Relaxed structures: Mn3Ir

In Mn3Ir, every Ir atom was replaced by Co, Ni or Ru. Each began in the structure of Mn3Ir, and the atoms and the lattice relaxed within its symmetry.

Mn3Ir (Pm-3m), spin-polarized, relaxed in GAM (VASP):
{"group": "Pm-3m", "cell": {"a": 3.998}, "sites": [["Ir", "1a", 0, 0, 0], ["Mn", "3c", 0, 0.5, 0.5]]}

Mn3Ir (Pm-3m), spin-polarized, relaxed in LAK (VASP):
{"group": "Pm-3m", "cell": {"a": 3.987}, "sites": [["Ir", "1a", 0, 0, 0], ["Mn", "3c", 0, 0.5, 0.5]]}

Mn3Co (Pm-3m), relaxed in GAM (VASP) (doubtful):
{"group": "Pm-3m", "cell": {"a": 3.47}, "sites": [["Co", "1a", 0, 0, 0], ["Mn", "3c", 0, 0.5, 0.5]]}

Mn3Co (Pm-3m), relaxed in LAK (VASP) (doubtful):
{"group": "Pm-3m", "cell": {"a": 3.495}, "sites": [["Co", "1a", 0, 0, 0], ["Mn", "3c", 0, 0.5, 0.5]]}

Mn3Ni (Pm-3m), relaxed in GAM (VASP) (doubtful):
{"group": "Pm-3m", "cell": {"a": 3.481}, "sites": [["Mn", "3c", 0, 0.5, 0.5], ["Ni", "1a", 0, 0, 0]]}

Mn3Ni (Pm-3m), relaxed in LDA (GPAW) (doubtful):
{"group": "Pm-3m", "cell": {"a": 3.42}, "sites": [["Mn", "3c", 0, 0.5, 0.5], ["Ni", "1a", 0, 0, 0]]}

Mn3Ni (Pm-3m), relaxed in LAK (VASP) (doubtful):
{"group": "Pm-3m", "cell": {"a": 3.507}, "sites": [["Mn", "3c", 0, 0.5, 0.5], ["Ni", "1a", 0, 0, 0]]}

Mn3Ru (Pm-3m), relaxed in PBEsol (our DFT code) (doubtful):
{"group": "Pm-3m", "cell": {"a": 3.551}, "sites": [["Mn", "3c", 0, 0.5, 0.5], ["Ru", "1a", 0, 0, 0]]}

Mn3Ru (Pm-3m), relaxed in GAM (VASP) (doubtful):
{"group": "Pm-3m", "cell": {"a": 3.579}, "sites": [["Mn", "3c", 0, 0.5, 0.5], ["Ru", "1a", 0, 0, 0]]}

Mn3Ru (Pm-3m), relaxed in LDA (GPAW) (doubtful):
{"group": "Pm-3m", "cell": {"a": 3.523}, "sites": [["Mn", "3c", 0, 0.5, 0.5], ["Ru", "1a", 0, 0, 0]]}

Mn3Ru (Pm-3m), relaxed in LAK (VASP) (doubtful):
{"group": "Pm-3m", "cell": {"a": 3.608}, "sites": [["Mn", "3c", 0, 0.5, 0.5], ["Ru", "1a", 0, 0, 0]]}

Mn3Co (Pm-3m), held on the lattice of Mn3Ir, spin-polarized, relaxed in r2SCAN (our DFT code):
{"group": "Pm-3m", "cell": {"a": 3.911}, "sites": [["Co", "1a", 0, 0, 0], ["Mn", "3c", 0, 0.5, 0.5]]}

Mn3Co (Pm-3m), held on the lattice of Mn3Ir, spin-polarized, relaxed in PBEsol (our DFT code):
{"group": "Pm-3m", "cell": {"a": 3.57}, "sites": [["Co", "1a", 0, 0, 0], ["Mn", "3c", 0, 0.5, 0.5]]}

Mn3Co (Pm-3m), held on the lattice of Mn3Ir, spin-polarized, relaxed in GAM (VASP):
{"group": "Pm-3m", "cell": {"a": 3.997}, "sites": [["Co", "1a", 0, 0, 0], ["Mn", "3c", 0, 0.5, 0.5]]}

Mn3Co (Pm-3m), held on the lattice of Mn3Ir, spin-polarized, relaxed in LDA (GPAW) (doubtful):
{"group": "Pm-3m", "cell": {"a": 3.542}, "sites": [["Co", "1a", 0, 0, 0], ["Mn", "3c", 0, 0.5, 0.5]]}

Mn3Co (Pm-3m), held on the lattice of Mn3Ir, spin-polarized, relaxed in LAK (VASP):
{"group": "Pm-3m", "cell": {"a": 3.987}, "sites": [["Co", "1a", 0, 0, 0], ["Mn", "3c", 0, 0.5, 0.5]]}
